Relaxed structures: KAgZn3O4

Biaxial strain was applied to KAgZn3O4 in the (010) plane. Positive strain is tensile. Indices refer to the conventional cell of the ordered crystal (Cm). The atoms and the rest of the lattice relaxed, so that the only stress is the imposed one.

KAgZn3O4 (Cm), relaxed in HSE06:
{"group": "Cm", "cell": {"a": 11.988, "b": 3.333, "c": 8.471, "beta": 133.12}, "sites": [["Ag", "2a", 0.396, 0, 0.5604], ["K", "2a", 0.0016, 0, 0.001], ["O", "2a", 0.1318, 0.5, 0.8775], ["O", "2a", 0.2054, 0, 0.6219], ["O", "2a", 0.2239, 0.5, 0.3175], ["O", "2a", 0.4049, 0, 0.1893], ["Zn", "2a", 0.1341, 0.5, 0.4474], ["Zn", "2a", 0.193, 0, 0.8344], ["Zn", "2a", 0.3209, 0.5, 0.2067]]}

KAgZn3O4 (Cm), +0.8% biaxial strain in the (010) plane, relaxed in HSE06:
{"group": "Cm", "cell": {"a": 12.083, "b": 3.31, "c": 8.539, "beta": 133.1}, "sites": [["Ag", "2a", 0.3964, 0, 0.5617], ["K", "2a", 0.002, 0, 0.0018], ["O", "2a", 0.1317, 0.5, 0.8776], ["O", "2a", 0.2056, 0, 0.6225], ["O", "2a", 0.2244, 0.5, 0.3178], ["O", "2a", 0.4056, 0, 0.1904], ["Zn", "2a", 0.1338, 0.5, 0.4461], ["Zn", "2a", 0.1922, 0, 0.8323], ["Zn", "2a", 0.3199, 0.5, 0.2057]]}

KAgZn3O4 (Cm), +0.8% biaxial strain in the (010) plane, relaxed in PBEsol:
{"group": "Cm", "cell": {"a": 12.011, "b": 3.258, "c": 8.516, "beta": 133.53}, "sites": [["Ag", "2a", 0.399, 0, 0.5569], ["K", "2a", 0.4957, 0.5, 0.9941], ["O", "2a", 0.1292, 0.5, 0.8807], ["O", "2a", 0.214, 0, 0.6318], ["O", "2a", 0.2209, 0.5, 0.314], ["O", "2a", 0.4077, 0, 0.1918], ["Zn", "2a", 0.1362, 0.5, 0.4494], ["Zn", "2a", 0.1853, 0, 0.8248], ["Zn", "2a", 0.3238, 0.5, 0.2126]]}

KAgZn3O4 (Cm), +0.8% biaxial strain in the (010) plane, relaxed in r2SCAN:
{"group": "Cm", "cell": {"a": 12.008, "b": 3.272, "c": 8.515, "beta": 133.08}, "sites": [["Ag", "2a", 0.399, 0, 0.5595], ["K", "2a", 0.4968, 0.5, 0.996], ["O", "2a", 0.131, 0.5, 0.8814], ["O", "2a", 0.2103, 0, 0.6278], ["O", "2a", 0.222, 0.5, 0.3152], ["O", "2a", 0.4072, 0, 0.1908], ["Zn", "2a", 0.1346, 0.5, 0.447], ["Zn", "2a", 0.189, 0, 0.8292], ["Zn", "2a", 0.3216, 0.5, 0.2091]]}

KAgZn3O4 (Cm), +1.6% biaxial strain in the (010) plane, relaxed in HSE06:
{"group": "Cm", "cell": {"a": 12.179, "b": 3.289, "c": 8.606, "beta": 133.1}, "sites": [["Ag", "2a", 0.1032, 0.5, 0.4372], ["K", "2a", 0.4976, 0.5, 0.9973], ["O", "2a", 0.0935, 0.5, 0.8078], ["O", "2a", 0.2751, 0, 0.6819], ["O", "2a", 0.2941, 0.5, 0.3769], ["O", "2a", 0.3684, 0, 0.1223], ["Zn", "2a", 0.1809, 0, 0.7951], ["Zn", "2a", 0.3093, 0.5, 0.1705], ["Zn", "2a", 0.3664, 0, 0.5549]]}

KAgZn3O4 (Cm), +1.6% biaxial strain in the (010) plane, relaxed in PBEsol:
{"group": "Cm", "cell": {"a": 12.106, "b": 3.236, "c": 8.584, "beta": 133.53}, "sites": [["Ag", "2a", 0.3995, 0, 0.5582], ["K", "2a", 0.4957, 0.5, 0.9948], ["O", "2a", 0.1292, 0.5, 0.8808], ["O", "2a", 0.2144, 0, 0.6326], ["O", "2a", 0.2217, 0.5, 0.3146], ["O", "2a", 0.4091, 0, 0.1945], ["Zn", "2a", 0.1362, 0.5, 0.4483], ["Zn", "2a", 0.183, 0, 0.8208], ["Zn", "2a", 0.3228, 0.5, 0.2116]]}

KAgZn3O4 (Cm), +1.6% biaxial strain in the (010) plane, relaxed in r2SCAN:
{"group": "Cm", "cell": {"a": 12.104, "b": 3.25, "c": 8.583, "beta": 133.08}, "sites": [["Ag", "2a", 0.1006, 0.5, 0.4392], ["K", "2a", 0.003, 0, 0.0032], ["O", "2a", 0.0917, 0.5, 0.807], ["O", "2a", 0.2773, 0, 0.6843], ["O", "2a", 0.2893, 0.5, 0.3715], ["O", "2a", 0.369, 0, 0.1184], ["Zn", "2a", 0.1793, 0, 0.7919], ["Zn", "2a", 0.3128, 0.5, 0.1741], ["Zn", "2a", 0.3655, 0, 0.5542]]}

KAgZn3O4 (Cm), +2.4% biaxial strain in the (010) plane, relaxed in HSE06:
{"group": "Cm", "cell": {"a": 12.275, "b": 3.27, "c": 8.674, "beta": 133.1}, "sites": [["Ag", "2a", 0.397, 0, 0.5635], ["K", "2a", 0.0027, 0, 0.0038], ["O", "2a", 0.1317, 0.5, 0.8777], ["O", "2a", 0.2065, 0, 0.6239], ["O", "2a", 0.2254, 0.5, 0.3185], ["O", "2a", 0.4078, 0, 0.195], ["Zn", "2a", 0.1336, 0.5, 0.4443], ["Zn", "2a", 0.1884, 0, 0.8255], ["Zn", "2a", 0.3184, 0.5, 0.204]]}

KAgZn3O4 (Cm), +2.4% biaxial strain in the (010) plane, relaxed in PBEsol:
{"group": "Cm", "cell": {"a": 12.202, "b": 3.216, "c": 8.651, "beta": 133.53}, "sites": [["Ag", "2a", 0.3998, 0, 0.5591], ["K", "2a", 0.4956, 0.5, 0.9959], ["O", "2a", 0.1294, 0.5, 0.8809], ["O", "2a", 0.2152, 0, 0.6336], ["O", "2a", 0.2225, 0.5, 0.3152], ["O", "2a", 0.4111, 0, 0.1986], ["Zn", "2a", 0.1365, 0.5, 0.4476], ["Zn", "2a", 0.1793, 0, 0.8148], ["Zn", "2a", 0.3222, 0.5, 0.2105]]}

KAgZn3O4 (Cm), +2.4% biaxial strain in the (010) plane, relaxed in r2SCAN:
{"group": "Cm", "cell": {"a": 12.199, "b": 3.23, "c": 8.651, "beta": 133.08}, "sites": [["Ag", "2a", 0.3996, 0, 0.5618], ["K", "2a", 0.4972, 0.5, 0.9978], ["O", "2a", 0.1311, 0.5, 0.8816], ["O", "2a", 0.2114, 0, 0.6293], ["O", "2a", 0.2233, 0.5, 0.316], ["O", "2a", 0.4099, 0, 0.1963], ["Zn", "2a", 0.1346, 0.5, 0.4449], ["Zn", "2a", 0.1845, 0, 0.8212], ["Zn", "2a", 0.32, 0.5, 0.2073]]}

KAgZn3O4 (Cm), +2.4% biaxial strain in the (010) plane, other dimensions held, relaxed in HSE06:
{"group": "Cm", "cell": {"a": 12.275, "b": 3.333, "c": 8.674, "beta": 133.1}, "sites": [["Ag", "2a", 0.396, 0, 0.5629], ["K", "2a", 0.0058, 0, 0.0082], ["O", "2a", 0.1334, 0.5, 0.8764], ["O", "2a", 0.2026, 0, 0.6191], ["O", "2a", 0.2266, 0.5, 0.3201], ["O", "2a", 0.4064, 0, 0.195], ["Zn", "2a", 0.1333, 0.5, 0.445], ["Zn", "2a", 0.1885, 0, 0.8258], ["Zn", "2a", 0.3189, 0.5, 0.2036]]}

KAgZn3O4 (Cm), +2.4% biaxial strain in the (010) plane, other dimensions held, relaxed in PBEsol:
{"group": "Cm", "cell": {"a": 12.202, "b": 3.282, "c": 8.651, "beta": 133.53}, "sites": [["Ag", "2a", 0.3989, 0, 0.5583], ["K", "2a", 0.4984, 0.5, 0.9994], ["O", "2a", 0.1312, 0.5, 0.8792], ["O", "2a", 0.2115, 0, 0.6288], ["O", "2a", 0.2238, 0.5, 0.317], ["O", "2a", 0.4097, 0, 0.1996], ["Zn", "2a", 0.1364, 0.5, 0.4486], ["Zn", "2a", 0.1791, 0, 0.815], ["Zn", "2a", 0.3227, 0.5, 0.2102]]}

KAgZn3O4 (Cm), +2.4% biaxial strain in the (010) plane, other dimensions held, relaxed in r2SCAN:
{"group": "Cm", "cell": {"a": 12.199, "b": 3.296, "c": 8.651, "beta": 133.08}, "sites": [["Ag", "2a", 0.3986, 0, 0.561], ["K", "2a", 0.4998, 0.5, 0.0014], ["O", "2a", 0.133, 0.5, 0.88], ["O", "2a", 0.2077, 0, 0.6247], ["O", "2a", 0.2245, 0.5, 0.3177], ["O", "2a", 0.4086, 0, 0.197], ["Zn", "2a", 0.1346, 0.5, 0.4459], ["Zn", "2a", 0.1844, 0, 0.8215], ["Zn", "2a", 0.3205, 0.5, 0.2069]]}
